Cd2Hg2S2SeTe (Amm2)

Cd2Hg2S2SeTe was derived from Cd4S2SeTe (Amm2; itself made from CdTe by substitution) by replacing 50% of the Cd by Hg in an ordered pattern.

The geometry is from r2SCAN (VASP, 450 eV cutoff) under symmetry constraints. Values from PBEsol (VASP) and the machine-learned potential PET-OMat-S follow a separate relaxation.

Computing times, on virtual CPUs of a shared Intel Xeon server
Method | k-points | One run
r2SCAN (VASP) | 6×4×4 | not given
r2SCAN (GPAW) | 6×4×4 | 7.8 min on 8 CPUs
PBEsol (VASP) | 6×4×4 | not given
r2SCAN+D3(BJ) (VASP) | 6×4×4 | not given
r2SCAN0 (VASP) | 4×2×2 | not given
PET-OMat-S | n/a | under 1 s on 1 CPU
One run is the wall time to compute the 8-atom cell from scratch, at fixed geometry with those k-points, plus any analysis of its bands, orbitals and charges, which differs between methods.

The formation energy's elemental references include the S8 molecule.

The crystal is orthorhombic (Amm2). Its primitive cell in JSON:
{"lattice_angstrom": [[-4.3498, 0.0, 0.0], [0.0, 4.3541, -6.1127], [0.0, -4.3541, -6.1127]], "species": ["S", "S", "Se", "Hg", "Hg", "Cd", "Cd", "Te"], "fractional": [[0.0, 0.1217, 0.6242], [0.0, 0.6242, 0.1217], [0.5, 0.1253, 0.1253], [0.0, 0.9946, 0.9946], [0.0, 0.4857, 0.4857], [0.5, 0.5001, 0.0213], [0.5, 0.0213, 0.5001], [0.5, 0.6271, 0.6271]]}

Cd has 2 S at 2.57, 1 Se at 2.66 and 1 Te at 2.80 Å.

Method | Formation energy (eV/atom) | Volume per atom (Å³) | Bulk modulus (GPa)
r2SCAN | −0.436 | 28.94 | n/a
PBEsol | −0.330 | 28.20 | n/a
PET-OMat-S | −0.347 | 29.92 | 43

It has no band gap in r2SCAN.

At 0 K, PET-OMat-S finds no imaginary vibration in a supercell of 16 atoms. Its r2SCAN energy of mixing from Cd4S2SeTe and Hg4S2SeTe in the Amm2 structure is +4 meV/atom.